Trigonal MgSrNF from first principles

This crystal was modelled from BaSrNF (R3m) by replacing Ba by Mg.

Method
HSE06: hybrid DFT (VASP), gave the structure
r2SCAN: meta-GGA DFT (VASP), relaxed for itself
PET-MAD-S 1.6: machine-learned potential, relaxed for itself
GLLB-SC: DFT with a model potential (GPAW), at the HSE06 geometry

Computing times, on virtual CPUs of a shared AMD EPYC server
Method | k-points | One run
HSE06 (VASP) | 6×6×6 | not given
r2SCAN (VASP) | 10×10×10 | not given
GLLB-SC (GPAW) | 10×10×10 | 10 min on 2 CPUs
MS0 (VASP) | 10×10×10 | not given
HSEsol (VASP) | 5×5×5 | not given
PET-MAD-S 1.6 | n/a | under 1 s on 1 CPU
One run is the wall time to compute the 4-atom cell from scratch, at fixed geometry with those k-points, plus any analysis of its bands, orbitals and charges, which differs between methods. Semilocal runs correct the energies, forces and stresses of HSE06 (VASP) for a coarse k-mesh, and a single run's time leaves them out.

A machine-learned potential finds that this structure, once disturbed, distorts and gains at least 155 meV per atom.

Structure
The crystal is trigonal (R3m). Its primitive cell in fractional coordinates:
a, b, c = 3.547, 3.547, 7.219 Å; α, β, γ = 104.22°, 90°, 120°
N 0.6044 0.2089 0.8133
F 0.7951 0.5902 0.3854
Sr 0.1892 0.3785 0.5677
Mg 0.9691 0.9382 0.9073

Sr has 3 F at 2.41 and 3 N at 2.66 Å; Mg has 3 N at 2.15 Å.

Properties
Band gap (eV): HSE06 gives 2.39, r2SCAN gives 1.71, GLLB-SC gives 3.76
Formation energy (eV/atom): HSE06 gives −1.728, r2SCAN gives −1.881, PET-MAD-S 1.6 gives −1.888
Volume per atom (Å³): HSE06 gives 18.85, r2SCAN gives 17.97, PET-MAD-S 1.6 gives 18.53
Harmonic-mean electron mass (m_e): r2SCAN gives 0.384

In HSE06 the valence edge is mainly N p.

Stability
At 0 K, PET-MAD-S 1.6 finds it unstable against strain.